Crystal record: Cs2BaZn2Se3S (Cm)

Cs2BaZn2Se3S was derived from Cs2SrZn2Se4 (C2/m) by replacing 25% of the Se by S in an ordered pattern, then replacing Sr by Ba.

Method
The geometry is from HSE06 (our DFT code, 420 eV cutoff) under symmetry constraints. Values from r2SCAN (our DFT code) and the machine-learned potential PET-OMat-S follow a separate relaxation.

Computing times, on virtual CPUs of a shared AMD EPYC server
Method | k-points | One run
HSE06 (our DFT code) | 4×2×4 | 84 s on 2 CPUs
r2SCAN (our DFT code) | 6×3×6 | 2 min on 1 CPU
r2SCAN+rVV10 (our DFT code) | 6×3×6 | 59 s on 1 CPU
DD-r2SCANH (our DFT code) | 3×2×3 | 69 s on 2 CPUs
PET-OMat-S | n/a | under 1 s on 1 CPU
One run is the wall time to compute the 9-atom cell from scratch, at fixed geometry with those k-points, plus any analysis of its bands, orbitals and charges, which differs between methods. One run of DD-r2SCANH (our DFT code) leaves out the run for its permittivity. Semilocal runs correct the energies, forces and stresses of HSE06 (our DFT code) for a coarse k-mesh, and a single run's time leaves them out.

The formation energy's elemental references include the S8 molecule. The HSE06 k-mesh is coarse, which can put its gap about 0.05 eV off.

Structure
The crystal is monoclinic (Cm). Its primitive cell in extended XYZ format, in Å:
9
Lattice="0 4.3351 0 -3.301 0 8.3271 8.4761 -2.1675 -0.3533" pbc="T T T"
Zn 5.429 0 0.071
Zn -0.225 2.168 7.892
S 3.171 0 0.873
Se 2.107 2.168 6.945
Se 7.205 0 1.703
Se -2.075 2.168 6.344
Ba 0.061 0 0.073
Cs 0.241 0 4.628
Cs 4.786 2.168 3.366

Stability
At 0 K, HSE06 finds no imaginary vibration at the zone centre.

Properties
Property | HSE06 | r2SCAN | PET-OMat-S
Band gap (eV) | 2.59 | 2.13 | n/a
Formation energy (eV/atom) | −1.350 | −1.410 | −1.197
Volume per atom (Å³) | 33.44 | 32.95 | 34.48
Bulk modulus (GPa) | n/a | n/a | 19
Harmonic-mean electron mass (m_e) | n/a | 0.298 | n/a
Shear modulus (GPa) | n/a | n/a | 11

In HSE06 the gap is direct. The hybrid DD-r2SCANH in our DFT code disagrees on the band gap, giving 3.42 eV. Local-orbital rev-vdW-DF2 in the program CP2K disagrees on the band gap, giving 1.42 eV. OFR2 in the program VASP has no result, as it failed a test of convergence.